Relaxed structures: FeCoB2

The Fe and Co atoms of FeCoB2 were arranged in different patterns on the sites that they share. All patterns used one cell of 16 atoms with 8 of these sites, and the atoms and the lattice relaxed.

FeCoB2 (Pmc21), spin-polarized, relaxed in PBE:
{"group": "Pmc2_1", "cell": {"a": 3.009, "b": 3.943, "c": 5.29}, "sites": [["B", "2a", 0, 0.3776, 0.5375], ["B", "2b", 0.5, 0.1349, 0.4679], ["Co", "2b", 0.5, 0.3715, 0.824], ["Fe", "2a", 0, 0.1234, 0.1803]]}
